Relaxed structures: Ti2N2FBr

One point defect at a time was put into a sheet of Ti2N2FBr: N vacancy (site 2 of 2); Ti vacancy (4-fold site). The perfect cell has 24 atoms. Its lattice was held, and the atoms relaxed.

A sheet of Ti2N2FBr, relaxed in PBEsol (Quantum ESPRESSO):
24
Lattice="6.3288 3.9219 0 -6.3288 3.9219 0 0 0 17.8896" pbc="T T F"
Br -1.582 1.961 6.508
Br 1.582 1.961 6.508
Br -1.582 5.883 6.508
Br 1.582 5.883 6.508
Ti -3.164 1.961 8.505
Ti 0 1.961 8.505
Ti 3.164 1.961 8.505
Ti 0 5.883 8.505
N 0 0 8.827
N -3.164 3.922 8.827
N 0 3.922 8.827
N 3.164 3.922 8.827
N -1.582 1.961 9.697
N 1.582 1.961 9.697
N -1.582 5.883 9.697
N 1.582 5.883 9.697
Ti -4.747 3.922 10.061
Ti -1.582 3.922 10.061
Ti 1.582 3.922 10.061
Ti 4.747 3.922 10.061
F 0 0 11.369
F -3.164 3.922 11.369
F 0 3.922 11.369
F 3.164 3.922 11.369

A neutral N vacancy (site 2 of 2) in a sheet of Ti2N2FBr, 24-atom cell, spin-polarized, relaxed in PBEsol (Quantum ESPRESSO):
23
Lattice="6.3288 3.9219 0 -6.3288 3.9219 0 0 0 17.8896" pbc="T T F"
Br -1.603 1.961 6.48
Br 1.582 1.961 6.479
Br -1.561 5.883 6.48
Br 1.582 5.883 6.515
Ti -0.067 1.961 8.42
Ti -3.097 5.883 8.42
Ti 0.01 5.883 8.525
Ti 3.154 5.883 8.525
N 0.058 0.04 8.85
N 0.058 3.882 8.85
N 3.106 3.882 8.85
N -3.222 3.962 8.85
N -1.591 1.961 9.668
N -1.573 5.883 9.668
N 1.582 5.883 9.795
Ti -1.582 3.922 10.025
Ti 4.747 3.922 10.025
Ti -4.747 3.829 10.111
Ti 1.582 4.015 10.111
F 0.013 0.084 11.382
F 0.013 3.838 11.382
F 3.151 3.838 11.382
F -3.177 4.006 11.382

A neutral Ti vacancy (4-fold site) in a sheet of Ti2N2FBr, 24-atom cell, relaxed in PBEsol (Quantum ESPRESSO):
23
Lattice="6.3288 3.9219 0 -6.3288 3.9219 0 0 0 17.8896" pbc="T T F"
Br -0.669 1.963 6.173
Br 1.704 1.963 6.245
Br -1.76 5.885 6.441
Br 1.684 5.885 6.513
Ti 3.104 1.963 8.611
Ti -0.058 5.885 8.608
Ti 3.053 5.885 8.641
N -3.225 3.922 8.812
N 3.104 3.927 8.812
N 6.264 3.897 8.895
N -0.065 3.952 8.895
N -1.646 5.885 9.711
N 1.52 5.885 9.746
N -1.751 1.963 9.828
N 1.613 1.963 9.81
Ti -1.607 3.84 10.087
Ti 1.457 3.836 10.107
Ti -4.872 4.012 10.107
Ti 4.722 4.009 10.087
F -0.058 0.044 11.43
F -3.234 3.936 11.37
F -0.058 3.883 11.43
F 3.095 3.913 11.37
